PbGeSi4C4Sn2 (Cm)

This crystal was built from GeSi2C2Sn (Cm; itself made from SiC by substitution) by replacing 50% of the Ge by Pb in an ordered pattern.

Method
We optimised the atoms and lattice with plane-wave PBEsol in VASP, keeping the symmetry. For comparison we relaxed it with the machine-learned potential PET-OMAD-S.

Computing times, on virtual CPUs of a shared server
Method | k-points | One run
PBEsol (VASP) | 9×5×9 | not given
MS2 (GPAW) | 9×5×9 | 18 min on 8 CPUs
PET-OMAD-S | n/a | under 1 s on 1 CPU
One run is the wall time to compute the 12-atom cell from scratch, at fixed geometry with those k-points, plus any analysis of its bands, orbitals and charges, which differs between methods.

An atom moved by 0.8 Å as the cell relaxed, so its bonds may not be those that it was built with. The cell's proportions changed by 48% as it relaxed. A machine-learned potential finds that this structure, once disturbed, distorts and gains at least 14 meV per atom. The density of states is a broadened average over interpolated bands, and can be 20% or more from the value at the Fermi level itself. The formation energy's elemental references include diamond-cubic C. The k-mesh alone can make changes of about 3% in the density of states, so its trend here is hardly resolved.

Structure
Monoclinic, Cm (No. 8), with a = 20.371 Å, b = 3.213 Å, c = 6.210 Å, β = 90.8°
C 2a (0.9700, 0, 0.041), 2a (0.9746, 0, 0.514), 2a (0.3651, 0, 0.278), 2a (0.3345, 0, 0.772)
Si 2a (0.2994, 0, 0.052), 2a (0.2983, 0, 0.492), 2a (0.9176, 0, 0.275), 2a (0.5260, 0, 0.510)
Pb 2a (0.6489, 0, 0.720)
Ge 2a (0.7178, 0, 0.262)
Sn 2a (0.9068, 0, 0.775), 2a (0.5409, 0, 0.060)

Properties
Formation energy (eV/atom): PBEsol gives 0.405, PET-OMAD-S gives 0.408
Volume per atom (Å³): PBEsol gives 16.93, PET-OMAD-S gives 16.93
Bulk modulus (GPa): PET-OMAD-S gives 57
Density of states within 0.4 eV of E_F (states/eV per atom): PBEsol gives 0.18

It has no band gap in PBEsol.

Stability
At 0 K, PET-OMAD-S finds it unstable, with imaginary vibration in a supercell of 24 atoms (down to 52i cm⁻¹). In PBEsol it is unstable against its elements.